Relaxed structures: Cd2Hg2SSe3

Films of Cd2Hg2SSe3 with (11-20) faces were cut to different thicknesses. Each has the bulk's composition, and bare surfaces. The in-plane lattice was held at the bulk's, and all atoms relaxed.

Cd2Hg2SSe3 (P3m1), relaxed in r2SCAN:
{"group": "P3m1", "cell": {"a": 4.313, "c": 14.063}, "sites": [["Cd", "1b", "1/3", "2/3", 0.5068], ["Cd", "1b", "1/3", "2/3", 0.9968], ["Hg", "1c", "2/3", "1/3", 0.2534], ["Hg", "1c", "2/3", "1/3", 0.7428], ["S", "1b", "1/3", "2/3", 0.6884], ["Se", "1b", "1/3", "2/3", 0.1863], ["Se", "1c", "2/3", "1/3", 0.4435], ["Se", "1c", "2/3", "1/3", 0.9337]]}

The (11-20) surface of Cd2Hg2SSe3 (P3m1), 4.3 Å film, relaxed in r2SCAN:
16
Lattice="14.0635 0 0 0 7.4714 0 0 0 15.1382" pbc="T T F"
Se 11.556 1.232 6.234
Se 8.009 6.3 6.247
Se 1.008 6.312 6.252
S 4.539 1.131 6.45
Cd 13.945 0.969 7.223
Hg 3.405 6.478 7.232
Hg 10.41 6.54 7.232
Cd 6.873 0.922 7.27
Hg 3.405 2.743 7.906
Hg 10.41 2.804 7.906
Cd 6.873 4.658 7.868
Cd 13.945 4.705 7.916
S 4.539 4.867 8.688
Se 1.008 2.577 8.886
Se 8.009 2.564 8.891
Se 11.556 4.968 8.905

The (11-20) surface of Cd2Hg2SSe3 (P3m1), 4.3 Å film, relaxed in PBEsol:
16
Lattice="13.9489 0 0 0 7.406 0 0 0 15.1382" pbc="T T F"
Se 11.464 1.205 6.239
Se 7.942 6.258 6.247
Se 1.002 6.27 6.251
S 4.501 1.111 6.453
Cd 13.832 0.97 7.237
Hg 3.38 6.415 7.237
Hg 10.324 6.471 7.239
Cd 6.815 0.924 7.282
Hg 3.38 2.712 7.901
Hg 10.324 2.768 7.9
Cd 6.815 4.627 7.856
Cd 13.832 4.673 7.902
S 4.501 4.814 8.685
Se 1.002 2.567 8.887
Se 7.942 2.555 8.891
Se 11.464 4.908 8.899

The (11-20) surface of Cd2Hg2SSe3 (P3m1), 6.4 Å film, relaxed in r2SCAN:
24
Lattice="14.0635 0 0 0 7.4714 0 0 0 17.2763" pbc="T T F"
Se 11.486 1.43 6.278
Se 0.947 5.957 6.326
Se 7.872 5.984 6.318
S 4.498 1.415 6.474
Cd 13.897 0.749 6.898
Cd 6.84 0.785 6.93
Hg 10.269 6.706 6.86
Hg 3.267 6.825 6.889
Se 1.039 2.332 8.638
Se 8.014 2.413 8.638
Hg 10.843 2.478 8.638
Hg 3.891 2.683 8.638
Cd 0.181 4.872 8.638
Cd 7.049 4.938 8.638
Se 11.539 5.087 8.638
S 4.466 5.151 8.638
Cd 6.84 0.785 10.347
Cd 13.897 0.749 10.379
Hg 10.269 6.706 10.416
Hg 3.267 6.825 10.387
S 4.498 1.415 10.803
Se 11.486 1.43 10.998
Se 0.947 5.957 10.95
Se 7.872 5.984 10.958

The (11-20) surface of Cd2Hg2SSe3 (P3m1), 6.4 Å film, relaxed in PBEsol:
24
Lattice="13.9489 0 0 0 7.406 0 0 0 17.2763" pbc="T T F"
Se 11.395 1.414 6.293
Se 0.943 5.93 6.335
Se 7.807 5.954 6.33
S 4.448 1.387 6.477
Cd 13.797 0.769 6.924
Hg 10.205 6.628 6.896
Hg 3.287 6.704 6.944
Cd 6.779 0.802 6.957
Se 1.021 2.372 8.638
Se 7.946 2.432 8.638
Hg 10.718 2.412 8.638
Hg 3.802 2.581 8.638
Cd 0.165 4.9 8.638
Cd 6.995 4.943 8.638
Se 11.431 5.007 8.638
S 4.426 5.051 8.638
Cd 6.779 0.802 10.319
Hg 3.287 6.704 10.332
Cd 13.797 0.769 10.352
Hg 10.205 6.628 10.38
S 4.448 1.387 10.799
Se 0.943 5.93 10.941
Se 7.807 5.954 10.946
Se 11.395 1.414 10.984

The (11-20) surface of Cd2Hg2SSe3 (P3m1), 8.6 Å film, relaxed in r2SCAN:
32
Lattice="14.0635 0 0 0 7.4714 0 0 0 19.4145" pbc="T T F"
Se 11.493 1.369 6.221
Se 7.853 6.09 6.244
Se 0.952 6.09 6.268
S 4.437 1.265 6.458
Hg 10.256 6.685 6.938
Cd 13.895 0.819 7.018
Cd 6.788 0.816 7.071
Hg 3.319 6.617 7.126
Hg 3.7 2.615 8.432
Hg 10.685 2.491 8.45
Cd 0.1 4.961 8.478
Cd 7.048 4.962 8.477
Se 0.98 2.456 8.702
Se 7.954 2.463 8.712
S 4.48 5.024 8.738
Se 11.487 5.05 8.651
S 4.48 1.288 10.676
Se 0.98 6.192 10.712
Se 7.954 6.199 10.702
Se 11.487 1.314 10.764
Cd 0.1 1.225 10.936
Cd 7.048 1.226 10.937
Hg 10.685 6.227 10.964
Hg 3.7 6.351 10.983
Hg 3.319 2.881 12.288
Cd 6.788 4.551 12.343
Cd 13.895 4.554 12.396
Hg 10.256 2.949 12.476
S 4.437 5.001 12.956
Se 0.952 2.354 13.146
Se 7.853 2.354 13.17
Se 11.493 5.104 13.193

The (11-20) surface of Cd2Hg2SSe3 (P3m1), 8.6 Å film, relaxed in PBEsol:
32
Lattice="13.9489 0 0 0 7.406 0 0 0 19.4145" pbc="T T F"
Se 11.403 1.362 6.252
Se 0.939 6.038 6.286
Se 7.794 6.04 6.264
S 4.405 1.269 6.499
Hg 10.184 6.622 6.965
Cd 6.735 0.806 7.106
Cd 13.785 0.815 7.055
Hg 3.295 6.568 7.127
Hg 10.586 2.448 8.479
Hg 3.673 2.537 8.519
Cd 0.095 4.941 8.493
Cd 6.985 4.938 8.488
Se 0.975 2.453 8.714
Se 7.889 2.457 8.725
S 4.437 4.964 8.712
Se 11.39 4.99 8.654
S 4.437 1.261 10.702
Se 0.975 6.156 10.7
Se 7.889 6.16 10.69
Se 11.39 1.287 10.761
Cd 0.095 1.238 10.922
Cd 6.985 1.235 10.927
Hg 3.673 6.24 10.895
Hg 10.586 6.151 10.936
Hg 3.295 2.865 12.288
Cd 6.735 4.509 12.309
Hg 10.184 2.919 12.449
Cd 13.785 4.518 12.36
S 4.405 4.972 12.916
Se 0.939 2.335 13.129
Se 7.794 2.337 13.15
Se 11.403 5.065 13.163

The (11-20) surface of Cd2Hg2SSe3 (P3m1), 10.7 Å film, relaxed in r2SCAN:
40
Lattice="14.0635 0 0 0 7.4714 0 0 0 21.5527" pbc="T T F"
Se 11.478 1.424 6.23
Se 0.896 5.999 6.302
Se 7.809 6.016 6.274
S 4.434 1.345 6.515
Hg 10.18 6.775 6.822
Cd 6.771 0.771 7.025
Cd 13.861 0.762 6.969
Hg 3.222 6.751 6.993
Hg 10.728 2.509 8.536
Se 11.477 5.075 8.527
Se 0.991 2.434 8.598
Se 7.973 2.461 8.604
Hg 3.74 2.571 8.643
Cd 0.094 4.938 8.594
Cd 7.019 4.948 8.571
S 4.444 5.042 8.624
Cd 0.11 1.223 10.776
S 4.477 1.276 10.776
Cd 7.054 1.259 10.776
Se 11.494 1.264 10.776
Se 0.989 6.175 10.776
Hg 3.717 6.242 10.776
Se 7.883 6.186 10.776
Hg 10.585 6.162 10.776
Se 7.973 2.461 12.949
Hg 3.74 2.571 12.909
S 4.444 5.042 12.929
Se 0.991 2.434 12.955
Hg 10.728 2.509 13.017
Cd 0.094 4.938 12.959
Cd 7.019 4.948 12.982
Se 11.477 5.075 13.025
Cd 6.771 0.771 14.527
Cd 13.861 0.762 14.584
Hg 3.222 6.751 14.559
Hg 10.18 6.775 14.73
S 4.434 1.345 15.037
Se 11.478 1.424 15.323
Se 0.896 5.999 15.25
Se 7.809 6.016 15.279

The (11-20) surface of Cd2Hg2SSe3 (P3m1), 10.7 Å film, relaxed in PBEsol:
40
Lattice="13.9489 0 0 0 7.406 0 0 0 21.5527" pbc="T T F"
Se 11.385 1.395 6.258
Se 0.905 5.976 6.33
Se 7.756 5.985 6.304
S 4.384 1.306 6.541
Hg 10.136 6.67 6.899
Cd 13.761 0.779 7.01
Cd 6.712 0.779 7.064
Hg 3.245 6.62 7.085
Hg 10.606 2.457 8.533
Se 0.976 2.45 8.626
Hg 3.682 2.509 8.642
Se 7.899 2.462 8.629
Cd 0.087 4.938 8.595
Cd 6.962 4.936 8.577
Se 11.38 5.001 8.572
S 4.411 4.963 8.672
Cd 0.101 1.227 10.776
S 4.434 1.268 10.776
Cd 6.986 1.253 10.776
Se 11.395 1.267 10.776
Se 0.979 6.139 10.776
Se 7.817 6.143 10.776
Hg 3.673 6.216 10.776
Hg 10.489 6.151 10.776
Se 0.976 2.45 12.927
Hg 3.682 2.509 12.911
Se 7.899 2.462 12.924
S 4.411 4.963 12.88
Hg 10.606 2.457 13.02
Cd 0.087 4.938 12.957
Cd 6.962 4.936 12.976
Se 11.38 5.001 12.98
Cd 6.712 0.779 14.488
Cd 13.761 0.779 14.542
Hg 3.245 6.62 14.468
Hg 10.136 6.67 14.654
S 4.384 1.306 15.012
Se 0.905 5.976 15.223
Se 7.756 5.985 15.248
Se 11.385 1.395 15.294
